Orthorhombic La2TiO5 from first principles

La2TiO5 was modelled from Al2TiO5 (Cmcm) by replacing Al by La.

How was it computed?
The geometry is from r2SCAN (our DFT code, 500 eV cutoff) under symmetry constraints. Single-point runs followed with the hybrid HSE06 (our DFT code). Values from PBEsol (our DFT code) and the machine-learned potential PET-OMat-S follow a separate relaxation.

Computing times, on virtual CPUs of a shared AMD EPYC server
Method | k-points | One run
r2SCAN (our DFT code) | 6×6×2 | 70 s on 1 CPU
r2SCAN (VASP) | 6×6×2 | not given
PBEsol (our DFT code) | 6×6×2 | 44 s on 1 CPU
r2SCAN+rVV10 (our DFT code) | 6×6×2 | 49 s on 1 CPU
DD-r2SCANH (our DFT code) | 4×4×1 | 81 s on 1 CPU
HSE06 (our DFT code) | 6×6×2 | 55 s on 4 CPUs
HSE06+BSE (VASP) | 6×6×2 | not given
PET-OMat-S | n/a | under 1 s on 1 CPU
One run is the wall time to compute the 16-atom cell from scratch, at fixed geometry with those k-points, plus any analysis of its bands, orbitals and charges, which differs between methods. One run of DD-r2SCANH (our DFT code) leaves out the run for its permittivity. The time of a method with +BSE in its name includes its semilocal bands and screening, but not the run whose gap it borrows.

A machine-learned potential finds that this structure, once disturbed, distorts and gains at least 27 meV per atom.

What does the calculation predict?
Property | Method and value
Band gap (eV) | r2SCAN gives 3.46, HSE06 gives 4.67, PBEsol gives 3.10
Formation energy (eV/atom) | r2SCAN gives −3.484, PBEsol gives −3.283
Volume per atom (Å³) | r2SCAN gives 16.48, PBEsol gives 16.17, PET-OMat-S gives 16.75
Harmonic-mean electron mass (m_e) | HSE06 gives 1.559
Harmonic-mean hole mass (m_e) | r2SCAN gives 2.23, HSE06 gives 1.95, PBEsol gives 1.77

In r2SCAN the gap is nearly direct; the valence edge is mainly O p; the conduction edge is mainly Ti d. In VASP, r2SCAN gives a harmonic-mean hole mass of 2.03 m_e. MS-B86bl in the program VASP has no result, as it failed a test of convergence.

What is known of its stability?
At 0 K, PET-OMat-S finds it unstable, with imaginary vibration at the zone centre (down to 258i cm⁻¹).

Where are the atoms?
The crystal is orthorhombic, Cmcm (No. 63), with a = 4.140 Å, b = 11.860 Å, c = 10.742 Å. Its sites are O 4c (0, 0.7063, 1/4), 8f (0, 0.0536, 0.1251), 8f (0, 0.2781, 0.1010); La 8f (0, 0.1417, 0.5762); Ti 4c (0, 0.1623, 1/4). La has 6 O at 2.29 to 2.60 Å; Ti has 6 O at 1.86 to 2.13 Å.